C5H5NSe3 (P-1)

This crystal was derived from C5H5NO3 (P-1) by replacing O by Te, then replacing Te by Se.

Structure relaxed by rVV10 in our DFT code. Also run on that structure: the hybrid HSE06+D3(BJ) (VASP). Relaxed separately: the machine-learned potential PET-OMat-S+D3(BJ).

Computing times, on virtual CPUs of a shared AMD EPYC server
Method | k-points | One run
rVV10 (our DFT code) | 5×3×2 | 58 s on 1 CPU
r2SCAN+D3(BJ) (our DFT code) | 5×3×2 | 44 s on 1 CPU
HLE17 (VASP) | 5×3×2 | not given
HISS (our DFT code) | 3×2×1 | 80 s on 1 CPU
HSE06+D3(BJ) (VASP) | 3×2×1 | not given
PET-OMat-S+D3(BJ) | n/a | under 1 s on 1 CPU
One run is the wall time to compute the 28-atom cell from scratch, at fixed geometry with those k-points, plus any analysis of its bands, orbitals and charges, which differs between methods.

An atom moved by 0.9 Å as the cell relaxed, so its bonds may not be those that it was built with. The cell's proportions changed by 72% as it relaxed. The formation energy's elemental references include diamond-cubic C.

Method | Band gap (eV) | Formation energy (eV/atom) | Volume per atom (Å³) | Bulk modulus (GPa)
rVV10 | 0.55 | 0.144 | 13.38 | 14
HSE06+D3(BJ) | 1.39 | n/a | n/a | n/a
PET-OMat-S+D3(BJ) | n/a | 0.158 | 13.04 | 13

In rVV10 the gap is indirect; the valence edge is mainly Se p; the conduction edge is mainly C p, Se p and N p.

At 0 K, rVV10 finds no imaginary vibration at the zone centre. In rVV10 it is unstable against its elements.

Triclinic, P-1 (No. 2), with a = 3.958 Å, b = 6.737 Å, c = 14.623 Å, α = 82.5°, β = 84.5°, γ = 76.2°
H 2i (0.062, 0.372, 0.7210), 2i (0.306, 0.158, 0.9597), 2i (0.304, 0.085, 0.8461), 2i (0.322, 0.851, 0.1200), 2i (0.421, 0.205, 0.4891)
C 2i (0.002, 0.699, 0.7480), 2i (0.155, 0.193, 0.3373), 2i (0.099, 0.478, 0.7674), 2i (0.750, 0.594, 0.1510), 2i (0.391, 0.188, 0.8863)
N 2i (0.935, 0.187, 0.1898)
Se 2i (0.735, 0.361, 0.0924), 2i (0.779, 0.083, 0.6316), 2i (0.272, 0.371, 0.4141)